Crystal record: LaY3In4O12 (Pm)

This crystal was built from LaInO3 (Pnma) by replacing 75% of the La by Y in an ordered pattern.

Structure relaxed by r2SCAN in a DFT program. Relaxed separately: the hybrid HSE06 and PBEsol.

Computing times, on virtual CPUs of a shared Intel Xeon server
Method | k-points | One run
r2SCAN | 4×3×4 | 3 min on 2 CPUs
PBEsol | 4×3×4 | 2.5 min on 1 CPU
DD-r2SCANH | 2×2×2 | 5 min on 1 CPU
HSE06 | 3×2×3 | 4.9 min on 2 CPUs
One run is the wall time to compute the 20-atom cell from scratch, at fixed geometry with those k-points, plus any analysis of its bands, orbitals and charges, which differs between methods. One run of DD-r2SCANH leaves out the run for its permittivity. Semilocal runs correct the energies, forces and stresses of HSE06 for a coarse k-mesh, and a single run's time leaves them out.

The HSE06 k-mesh is coarse, which can put its gap about 0.05 eV off.

Property | Method and value
Band gap (eV) | r2SCAN gives 3.42, HSE06 gives 4.28, PBEsol gives 2.78
Formation energy (eV/atom) | r2SCAN gives −2.812, HSE06 gives −2.616, PBEsol gives −2.587
Volume per atom (Å³) | r2SCAN gives 13.22, HSE06 gives 13.16, PBEsol gives 13.10
Mean static permittivity | r2SCAN gives 28.0, PBEsol gives 30.9

In r2SCAN the gap is direct; the valence edge is mainly O p; the conduction edge is mainly In s and O s.

At 0 K, r2SCAN finds no imaginary vibration at the zone centre, though the machine-learned potential SevenNet-0 finds it unstable, with imaginary vibration in a supercell of 80 atoms (down to 35i cm⁻¹). Its r2SCAN energy of mixing from LaInO3 and YInO3 in the Pnma structure is +6 meV/atom.

data_LaY3In4O12
_symmetry_space_group_name_H-M 'Pm'
_symmetry_Int_Tables_number 6
_cell_length_a 5.544
_cell_length_b 8.148
_cell_length_c 5.852
_cell_angle_alpha 90
_cell_angle_beta 90.02
_cell_angle_gamma 90
loop_
_atom_site_label
_atom_site_fract_x
_atom_site_fract_y
_atom_site_fract_z
O1 0.3889 0 0.435
O2 0.6451 0.5 0.5711
O3 0.856 0.5 0.0674
O4 0.1413 0 0.953
O5 0.3051 0.3278 0.1955
O6 0.6789 0.1836 0.8151
O7 0.8042 0.1845 0.2972
O8 0.1862 0.3235 0.6883
In1 0.9993 0.2536 0.9961
In2 0.5027 0.2547 0.4995
Y1 0.5265 0 0.0643
Y2 0.4803 0.5 0.9391
Y3 0.0239 0.5 0.4309
La1 0.9855 0 0.5559